Trigonal Mo2Ru4RhAl from first principles

This crystal was modelled from Mo2Ru4CuAl (R-3m; itself made from NbRu2Al by substitution) by replacing Cu by Rh.

How was it computed?
The geometry is from r2SCAN (500 eV cutoff) under symmetry constraints. Values from the hybrid HSE06, PBEsol and the machine-learned potential MACE-MPA-0 follow a separate relaxation.

Computing times, on virtual CPUs of a shared AMD EPYC server
Method | k-points | One run
r2SCAN | 10×10×10 | 1.7 min on 1 CPU
PBEsol | 10×10×10 | 63 s on 1 CPU
r2SCAN+SOC | 10×10×10 | 2.1 min on 2 CPUs
HSE06 | 8×8×8 | 45 s on 8 CPUs
MACE-MPA-0 | n/a | under 1 s on 1 CPU
One run is the wall time to compute the 8-atom cell from scratch, at fixed geometry with those k-points, plus any analysis of its bands, orbitals and charges, which differs between methods.

A machine-learned potential finds that this structure, once disturbed, distorts and gains at least 61 meV per atom. HSE06 tends to make a metal's bands too wide and its moments too large, so a GGA is often nearer to measurement. The density of states is a broadened average over interpolated bands, and can be 20% or more from the value at the Fermi level itself.

Where are the atoms?
The crystal is trigonal, R-3m (No. 166, hexagonal axes), with a = 4.299 Å, c = 21.220 Å. Its sites are Al 3a (0, 0, 0); Rh 3b (0, 0, 1/2); Mo 6c (0, 0, 0.2405); Ru 6c (0, 0, 0.3735), 6c (0, 0, 0.1139).

What does the calculation predict?
Property | Method and value
Formation energy (eV/atom) | r2SCAN gives −0.145, HSE06 gives −0.227, PBEsol gives −0.101, MACE-MPA-0 gives −0.116
Volume per atom (Å³) | r2SCAN gives 14.15, HSE06 gives 13.94, PBEsol gives 13.98, MACE-MPA-0 gives 14.54
Bulk modulus (GPa) | PBEsol gives 275, MACE-MPA-0 gives 307
Density of states at E_F (states/eV per atom) | r2SCAN gives 0.50, HSE06 gives 0.24, PBEsol gives 0.50
Shear modulus (GPa) | PBEsol gives 113, MACE-MPA-0 gives 91
Debye temperature from elasticity (K) | PBEsol gives 449, MACE-MPA-0 gives 407
Highest phonon at Γ (cm⁻¹) | PBEsol gives 446, MACE-MPA-0 gives 402

It has no band gap in r2SCAN. It has none in HSE06 either.

What is known of its stability?
At 0 K, PBEsol finds no imaginary vibration at the zone centre.